Relaxed structures: In4AlP5

In In4AlP5, every P atom was replaced by As or Sb. Each began in the structure of In4AlP5, and the atoms and the lattice relaxed within its symmetry.

In4AlAs5 (I-4), held on the lattice of In4AlP5, relaxed in PBE (VASP):
{"group": "I-4", "cell": {"a": 9.264, "c": 5.864}, "sites": [["Al", "2b", 0, 0, 0.5], ["As", "2c", 0, 0.5, 0.25], ["As", "8g", 0.0942, 0.809, 0.7324], ["In", "8g", 0.1, 0.2953, 0]]}
